Relaxed structures: TiMoSi4

Biaxial strain was applied to TiMoSi4 in the (100) plane. Positive strain is tensile. Indices refer to the conventional cell of the ordered crystal (Amm2). The atoms and the rest of the lattice relaxed, so that the only stress is the imposed one.

TiMoSi4 (Amm2), unstable to distortion according to a learned potential, relaxed in PBEsol (VASP):
{"group": "Amm2", "cell": {"a": 3.567, "b": 3.458, "c": 13.477}, "sites": [["Mo", "2a", 0, 0, 0.1089], ["Si", "2a", 0, 0, 0.4358], ["Si", "2a", 0, 0, 0.7542], ["Si", "2b", 0.5, 0, 0.2502], ["Si", "2b", 0.5, 0, 0.5564], ["Ti", "2b", 0.5, 0, 0.8945]]}

TiMoSi4 (Amm2), -2.4% biaxial strain in the (100) plane, relaxed in PBEsol (VASP):
{"group": "Amm2", "cell": {"a": 3.713, "b": 3.376, "c": 13.161}, "sites": [["Mo", "2a", 0, 0, 0.8945], ["Si", "2a", 0, 0, 0.2449], ["Si", "2a", 0, 0, 0.5615], ["Si", "2b", 0.5, 0, 0.4404], ["Si", "2b", 0.5, 0, 0.7548], ["Ti", "2b", 0.5, 0, 0.1038]]}

TiMoSi4 (Amm2), -1.2% biaxial strain in the (100) plane, relaxed in PBEsol (VASP):
{"group": "Amm2", "cell": {"a": 3.628, "b": 3.417, "c": 13.323}, "sites": [["Mo", "2a", 0, 0, 0.8926], ["Si", "2a", 0, 0, 0.2453], ["Si", "2a", 0, 0, 0.5632], ["Si", "2b", 0.5, 0, 0.4424], ["Si", "2b", 0.5, 0, 0.7518], ["Ti", "2b", 0.5, 0, 0.1046]]}

TiMoSi4 (Amm2), +1.2% biaxial strain in the (100) plane, relaxed in PBEsol (VASP):
{"group": "Amm2", "cell": {"a": 3.524, "b": 3.501, "c": 13.646}, "sites": [["Mo", "2a", 0, 0, 0.89], ["Si", "2a", 0, 0, 0.2467], ["Si", "2a", 0, 0, 0.5643], ["Si", "2b", 0.5, 0, 0.4437], ["Si", "2b", 0.5, 0, 0.7488], ["Ti", "2b", 0.5, 0, 0.1064]]}

TiMoSi4 (Amm2), +2.4% biaxial strain in the (100) plane, relaxed in PBEsol (VASP):
{"group": "Amm2", "cell": {"a": 3.49, "b": 3.542, "c": 13.808}, "sites": [["Mo", "2a", 0, 0, 0.1108], ["Si", "2a", 0, 0, 0.4359], ["Si", "2a", 0, 0, 0.7522], ["Si", "2b", 0.5, 0, 0.2517], ["Si", "2b", 0.5, 0, 0.5566], ["Ti", "2b", 0.5, 0, 0.8927]]}

TiMoSi4 (Amm2), +2.4% biaxial strain in the (100) plane, other dimensions held, relaxed in PBEsol (VASP):
{"group": "Amm2", "cell": {"a": 3.565, "b": 3.542, "c": 13.808}, "sites": [["Mo", "2a", 0, 0, 0.1106], ["Si", "2a", 0, 0, 0.4371], ["Si", "2a", 0, 0, 0.7526], ["Si", "2b", 0.5, 0, 0.2507], ["Si", "2b", 0.5, 0, 0.5565], ["Ti", "2b", 0.5, 0, 0.8925]]}
